Monoclinic Ga4Al2SbPAs4 from first principles

This crystal was built from Ga2AlPAs2 (C2; itself made from GaAs by substitution) by replacing 50% of the P by Sb in an ordered pattern.

How was it computed?
The geometry is from PBEsol (Quantum ESPRESSO, 50 Ry cutoff) under symmetry constraints. Single-point runs followed with the hybrid HSE06@PBE (GPAW). Values from the machine-learned potential MACE-MPA-0 follow a separate relaxation.

Computing times, on virtual CPUs of a shared server
Method | k-points | One run
PBEsol (Quantum ESPRESSO) | 5×5×5 | not given
r2SCAN (GPAW) | 5×5×5 | 7.8 min on 8 CPUs
HSE06@PBE (GPAW) | 3×3×3 | 4.2 min on 2 CPUs
MACE-MPA-0 | n/a | under 1 s on 1 CPU
One run is the wall time to compute the 12-atom cell from scratch, at fixed geometry with those k-points, plus any analysis of its bands, orbitals and charges, which differs between methods.

The formation energy's elemental references include orthorhombic P.

Where are the atoms?
{"space_group": "C2 (No. 5)", "abc_angstrom": [5.711, 17.074, 5.713], "angles": [90, 90.01, 90], "sites": [["Al", "4c", 0.245, 0.5813, 0.2492], ["Sb", "2b", 0, 0.3347, 0.5], ["P", "2a", 0, 0.5031, 0], ["Ga", "4c", 0.2598, 0.2462, 0.2419], ["Ga", "4c", 0.2464, 0.9225, 0.2329], ["As", "2b", 0, 0.0012, 0.5], ["As", "2b", 0, 0.6639, 0.5], ["As", "2a", 0, 0.8339, 0], ["As", "2a", 0, 0.1632, 0]]}

What does the calculation predict?
Property | PBEsol | HSE06@PBE | MACE-MPA-0
Band gap (eV) | 0.57 | 1.31 | n/a
Formation energy (eV/atom) | −0.318 | n/a | −0.365
Volume per atom (Å³) | 23.21 | n/a | 23.95
Bulk modulus (GPa) | n/a | n/a | 67

In PBEsol the gap is direct; the valence edge is mainly As p and Sb p; the conduction edge is mainly Ga s and As s.

What is known of its stability?
At 0 K, MACE-MPA-0 finds no imaginary vibration in a supercell of 24 atoms. Its PBEsol energy of mixing from Ga2AlPAs2 and Ga2AlSbAs2 in the C2 structure is +4 meV/atom.